Nb3WSe4S4 (P1)

This crystal was built from WS2 (P63/mmc) by replacing 50% of the S by Se in an ordered pattern, then replacing 75% of the W by Nb in an ordered pattern.

How was it computed?
The geometry is from PBE+D3(BJ) (our DFT code, 420 eV cutoff).

Computing times, on virtual CPUs of a shared Intel Xeon (Granite Rapids) server
Method | k-points | One run
PBE+D3(BJ) (our DFT code) | 5×6×3 | 4.7 min on 4 CPUs
HSE06 (VASP) | 3×3×1 | not given
One run is the wall time to compute the 24-atom cell from scratch, at fixed geometry with those k-points, plus any analysis of its bands, orbitals and charges, which differs between methods.

The density of states is a broadened average over interpolated bands, and can be 20% or more from the value at the Fermi level itself. The orbitals' densities at the program's own Fermi level add up to more than the PBE+D3(BJ) density of states. Two such values in three are over 10% too low, and some by half. The formation energy's elemental references include the S8 molecule.

Where are the atoms?
The crystal is triclinic, P1 (No. 1), with a = 6.644 Å, b = 6.646 Å, c = 12.688 Å, α = 85.0°, β = 77.4°, γ = 60.2°. Its sites are Se (0.650, 0.348, 0.3892), (0.154, 0.844, 0.3893), (0.227, 0.668, 0.8869), (0.724, 0.172, 0.8870), (0.276, 0.329, 0.1061), (0.772, 0.827, 0.1132), (0.351, 0.157, 0.6109), (0.852, 0.656, 0.6043); S (0.156, 0.344, 0.3777), (0.657, 0.841, 0.3699), (0.235, 0.171, 0.8702), (0.730, 0.670, 0.8776), (0.270, 0.828, 0.1292), (0.764, 0.334, 0.1296), (0.837, 0.160, 0.6293), (0.344, 0.652, 0.6295); W (0.454, 0.329, 0.7493), (0.544, 0.669, 0.2503); Nb (0.948, 0.824, 0.7496), (0.950, 0.341, 0.7494), (0.466, 0.826, 0.7496), (0.050, 0.174, 0.2511), (0.535, 0.177, 0.2504), (0.053, 0.659, 0.2503).

What is known of its stability?
Its PBE+D3(BJ) energy of mixing from WSeS and NbSeS in the C2/m structure is +9 meV/atom.

What does the calculation predict?
Method | Formation energy (eV/atom) | Volume per atom (Å³) | Density of states within 0.4 eV of E_F (states/eV per atom)
PBE+D3(BJ) | −0.945 | 19.76 | 0.55

It has no band gap in PBE+D3(BJ). The tight-binding model GFN1-xTB has no result, as it relaxes the crystal to another structure.